Relaxed structures: CaAgPO4

In CaAgPO4, every Ca atom was replaced by Mg, Sr or Cd. Each began in the structure of CaAgPO4, and the atoms and the lattice relaxed within its symmetry.

SrAgPO4 (Cmcm), held on the lattice of CaAgPO4, relaxed in PBEsol (VASP):
{"group": "Cmcm", "cell": {"a": 5.639, "b": 9.132, "c": 6.899}, "sites": [["Ag", "4c", 0, 0.3098, 0.25], ["O", "8f", 0, 0.2577, 0.5675], ["O", "8g", 0.2181, 0.4566, 0.75], ["P", "4c", 0, 0.3539, 0.75], ["Sr", "4a", 0, 0, 0]]}
